Ba3FeBi2O9 (P-3m1)

The starting structure is a calculated one from the Alexandria database (agm004674609).

The geometry is from r2SCAN (our DFT code, 500 eV cutoff) under symmetry constraints. Values from the hybrid HSE06 (our DFT code) and PBEsol (our DFT code) follow a separate relaxation.

Computing times, on virtual CPUs of a shared AMD EPYC server
Method | k-points | One run
r2SCAN (our DFT code) | 6×6×4 | 1.7 min on 1 CPU
PBEsol (our DFT code) | 6×6×4 | 72 s on 1 CPU
r2SCAN+rVV10 (our DFT code) | 6×6×4 | 43 s on 2 CPUs
MGGAC (VASP) | 6×6×4 | not given
HSE06 (our DFT code) | 6×6×4 | 47 s on 12 CPUs
HISS (our DFT code) | 6×6×4 | 1.7 min on 8 CPUs
PBEsol+DMFT (w2dynamics) | 6×6×4 | not given
One run is the wall time to compute the 15-atom cell from scratch, at fixed geometry with those k-points, plus any analysis of its bands, orbitals and charges, which differs between methods. DMFT's k-points and times are for primitive cells, which can have fewer atoms, and one run covers its bands and all the iterations of its loop.

r2SCAN tends to overstate a metal's moments. HSE06 tends to make a metal's bands too wide and its moments too large, so a GGA is often nearer to measurement. The density of states is a broadened average over interpolated bands, and can be 20% or more from the value at the Fermi level itself. The spins were started parallel, and another order may lie lower.

data_Ba3FeBi2O9
_symmetry_space_group_name_H-M 'P-3m1'
_symmetry_Int_Tables_number 164
_cell_length_a 5.943
_cell_length_b 5.943
_cell_length_c 7.306
_cell_angle_alpha 90
_cell_angle_beta 90
_cell_angle_gamma 120
loop_
_atom_site_label
_atom_site_fract_x
_atom_site_fract_y
_atom_site_fract_z
O1 0 0.5 0
O2 0.3196 0.1598 0.3406
Fe1 0 0 0.5
Ba1 0 0 0
Ba2 0.3333 0.6667 0.3384
Bi1 0.6667 0.3333 0.1797

At 0 K, r2SCAN finds no imaginary vibration at the zone centre.

Property | Method and value
Formation energy (eV/atom) | r2SCAN gives −2.059, HSE06 gives −1.874, PBEsol gives −1.920
Spin moment per atom (μB) | r2SCAN gives 0.30, HSE06 gives 0.31, PBEsol gives 0.23
Volume per atom (Å³) | r2SCAN gives 14.90, HSE06 gives 14.78, PBEsol gives 14.74
Bulk modulus (GPa) | HSE06 gives 135, PBEsol gives 127
Density of states within 0.4 eV of E_F (states/eV per atom) | r2SCAN gives 0.08, HSE06 gives 0.06, PBEsol gives 0.19
Shear modulus (GPa) | HSE06 gives 75, PBEsol gives 62

It has no band gap in r2SCAN. It has none in HSE06 or HISS either. Dynamical mean-field theory (PBEsol+DMFT in w2dynamics; U = 7.2 eV and J = 0.82 eV on Fe d; a static U of 8 eV on O p) describes the paramagnet at 600 K. Such results depend on U and J, and some true Mott insulators stay metals. The paramagnet is a metal whose carriers scatter off the localised d electrons of Fe, so no mass enhancement is given. It has unscreened d moments of up to 4.5 μB.